Orthorhombic Hf2Nb2CN2 from first principles

The starting structure is that of Nb4N3 (I4/mmm), with 1/3 of the N replaced by C and 1/2 of the Nb replaced by Hf in one ordered arrangement.

The geometry is from r2SCAN (500 eV cutoff) under symmetry constraints. Values from the hybrid HSE06 follow a separate relaxation.

Computing times, on virtual CPUs of a shared AMD EPYC server
Method | k-points | One run
r2SCAN | 12×12×12 | 4.4 min on 1 CPU
r2SCAN+SOC | 12×12×12 | 2.2 min on 6 CPUs
HSE06 | 10×10×10 | 73 s on 12 CPUs
PBEsol+DMFT (w2dynamics) | 10×10×10 | not given
One run is the wall time to compute the 7-atom cell from scratch, at fixed geometry with those k-points, plus any analysis of its bands, orbitals and charges, which differs between methods. DMFT's k-points and times are for primitive cells, which can have fewer atoms, and one run covers its bands and all the iterations of its loop.

The formation energy's elemental references include diamond-cubic C. The resistivity is only the part that phonons cause in a perfect, ordered crystal, by the Boltzmann equation with harmonic phonons and no thermal expansion. In tests, half of 74 compounds measured 1.1 to 2 times r2SCAN's value, or 1.2 to 2.1 times PBEsol's, in part from their defects. A quarter measured more, carbides often several times as much, and a few about a third less than was computed. Spin-orbit coupling is left out, and can matter with Hf: in tests with Ta, W, Re, Ir and Pt, leaving it out put the resistivity 4 to 36% low. The mean over directions is the inverse of the mean conductivity, and is near a polycrystal's value. HSE06 tends to make a metal's bands too wide and its moments too large, so a GGA is often nearer to measurement.

data_Hf2Nb2CN2
_symmetry_space_group_name_H-M 'Imm2'
_symmetry_Int_Tables_number 44
_cell_length_a 4.444
_cell_length_b 4.523
_cell_length_c 8.953
_cell_angle_alpha 90
_cell_angle_beta 90
_cell_angle_gamma 90
loop_
_atom_site_label
_atom_site_fract_x
_atom_site_fract_y
_atom_site_fract_z
C1 0.5 0 0.2507
N1 0 0.5 0.2534
N2 0 0 0.9959
Nb1 0.5 0 0.0027
Nb2 0 0 0.2377
Hf1 0 0 0.7588
Hf2 0 0.5 0.0008

Method | Formation energy (eV/atom) | Volume per atom (Å³) | Resistivity from phonons at 300 K (mean over directions), in μΩ cm
r2SCAN | −1.194 | 12.86 | 41.2
HSE06 | −1.137 | 12.73 | n/a

It has no band gap in r2SCAN, and the states at the Fermi level are mainly Nb d and Hf d. It has none in HSE06 either. Dynamical mean-field theory (PBEsol+DMFT in w2dynamics; U = 3.1 eV and J = 0.48 eV on Nb d; a static U of 6 eV on N p) describes the paramagnet at 600 K. Such results depend on U and J, and some true Mott insulators stay metals. The paramagnet is a Fermi liquid. It has a mass enhancement of 1.1 and no large unscreened d moment.

At 0 K, r2SCAN finds no imaginary vibration in a supercell of 448 atoms.